Monoclinic CuFeS2O8 from first principles

This crystal was built from LiFeS2O8 (C2/m; itself made from NiSO4 by substitution) by replacing Li by Cu.

VASP relaxed the cell in PBEsol, with PBE PAW potentials (O, S, Fe, Cu), a 520 eV cutoff, Gaussian smearing of 0.02 eV. A copy was also relaxed with the machine-learned potential PET-OMat-S.

Computing times, on virtual CPUs of a shared server
Method | k-points | One run
PBEsol (VASP) | 7×7×5 | 5.2 min on 8 CPUs
PET-OMat-S | n/a | under 1 s on 1 CPU
One run is the wall time to compute the 12-atom cell from scratch, at fixed geometry with those k-points, plus any analysis of its bands, orbitals and charges, which differs between methods.

A machine-learned potential finds that this structure, once disturbed, distorts and gains at least 10 meV per atom. The last PBEsol run on this cell left a force of 0.08 eV/Å, so it isn't at rest in the electronic state that this run found. The density of states is a broadened average over interpolated bands, and can be 20% or more from the value at the Fermi level itself. PBEsol often misses the gap of magnetic compounds like this one. The formation energy's elemental references include the S8 molecule. The spins were started parallel, and another order may lie lower.

Property | Method and value
Formation energy (eV/atom) | PBEsol gives −1.263
Spin moment per atom (μB) | PBEsol gives 0.38
Volume per atom (Å³) | PBEsol gives 11.50, PET-OMat-S gives 11.99
Density of states within 0.4 eV of E_F (states/eV per atom) | PBEsol gives 0.51

It has no band gap in PBEsol, and the states at the Fermi level are mainly Fe d and Cu d. In Quantum ESPRESSO, PBEsol gives a density of states within 0.4 eV of E_F of 0.37 states/eV per atom.

At 0 K, PET-OMat-S finds it unstable against strain.

The crystal is monoclinic (C2/m). Its primitive cell in fractional coordinates:
a, b, c = 4.752, 4.752, 6.674 Å; α, β, γ = 86.85°, 86.85°, 66.62°
Cu 0 0 0.5
O 0.6863 0.2192 0.2287
O 0.3137 0.7808 0.7713
O 0.7808 0.3137 0.7713
O 0.2192 0.6863 0.2287
O 0.2394 0.2394 0.4283
O 0.76 0.76 0.9397
O 0.7606 0.7606 0.5717
O 0.24 0.24 0.0603
S 0.658 0.658 0.7622
S 0.342 0.342 0.2378
Fe 0 0 0